Relaxed structures: W2Mo2S3Se5

One point defect at a time was put into W2Mo2S3Se5: S vacancy (site 3 of 3); Se-on-W antisite (next to 3 S and 3 Se). The perfect cell has 36 atoms. Its lattice was held, and the atoms relaxed.

W2Mo2S3Se5 (P3m1), relaxed in PBE+D3(BJ) (GPAW):
{"group": "P3m1", "cell": {"a": 3.228, "c": 24.958}, "sites": [["Mo", "1a", 0, 0, 0.3722], ["Mo", "1c", "2/3", "1/3", 0.6195], ["S", "1a", 0, 0, 0.063], ["S", "1a", 0, 0, 0.5584], ["S", "1c", "2/3", "1/3", 0.3111], ["Se", "1a", 0, 0, 0.1933], ["Se", "1a", 0, 0, 0.6878], ["Se", "1c", "2/3", "1/3", 0.4405], ["Se", "1c", "2/3", "1/3", 0.8083], ["Se", "1c", "2/3", "1/3", 0.9449], ["W", "1a", 0, 0, 0.8765], ["W", "1c", "2/3", "1/3", 0.1245]]}

A neutral S vacancy (site 3 of 3) in W2Mo2S3Se5 (P3m1), 36-atom cell, relaxed in PBE+D3(BJ) (GPAW):
{"group": "P31m", "cell": {"a": 5.591, "c": 24.958}, "sites": [["Mo", "1a", 0, 0, 0.3725], ["Mo", "2b", "1/3", "2/3", 0.3727], ["Mo", "3c", 0, 0.662, 0.6189], ["S", "1a", 0, 0, 0.0632], ["S", "2b", "1/3", "2/3", 0.0632], ["S", "2b", "1/3", "2/3", 0.5577], ["S", "3c", 0, 0.6665, 0.3115], ["Se", "1a", 0, 0, 0.1935], ["Se", "1a", 0, 0, 0.6841], ["Se", "2b", "1/3", "2/3", 0.1935], ["Se", "2b", "1/3", "2/3", 0.6877], ["Se", "3c", 0, 0.6665, 0.945], ["Se", "3c", 0, 0.6671, 0.8084], ["Se", "3c", 0, 0.6673, 0.441], ["W", "1a", 0, 0, 0.8767], ["W", "2b", "1/3", "2/3", 0.8766], ["W", "3c", 0, 0.6667, 0.1248]]}

A neutral Se-on-W antisite (next to 3 S and 3 Se) in W2Mo2S3Se5 (P3m1), 36-atom cell, relaxed in PBE+D3(BJ) (GPAW):
36
Lattice="4.8421 -2.7956 0 0 -5.5912 0 0 0 -24.9581" pbc="T T T"
S 3.325 -5.733 -23.448
S 4.765 -2.831 -23.422
S 1.532 -2.627 -23.448
W 4.775 -4.603 -21.87
W 3.236 -1.936 -21.87
Se 2.09 -4.375 -21.844
Se 3.297 -5.71 -20.097
Se 4.754 -2.837 -20.079
Se 1.538 -2.662 -20.097
S 1.588 -4.665 -17.185
S 4.816 -4.665 -17.184
S 3.202 -1.87 -17.184
Mo 3.201 -5.597 -15.659
Mo 1.588 -2.802 -15.659
Mo 4.816 -2.802 -15.66
Se 1.588 -4.665 -13.954
Se 4.816 -4.665 -13.954
Se 3.202 -1.87 -13.954
S 3.206 -5.595 -11.007
S 1.592 -2.799 -11.007
S 4.82 -2.799 -11.007
Mo 1.592 -4.663 -9.481
Mo 4.82 -4.663 -9.481
Mo 3.206 -1.867 -9.481
Se 3.206 -5.595 -7.776
Se 1.592 -2.799 -7.776
Se 4.82 -2.799 -7.776
Se 1.593 -4.662 -4.768
Se 4.82 -4.663 -4.767
Se 3.206 -1.867 -4.767
W 3.206 -5.594 -3.063
W 1.592 -2.799 -3.063
W 4.821 -2.799 -3.065
Se 1.592 -4.663 -1.355
Se 4.819 -4.66 -1.36
Se 3.208 -1.87 -1.36
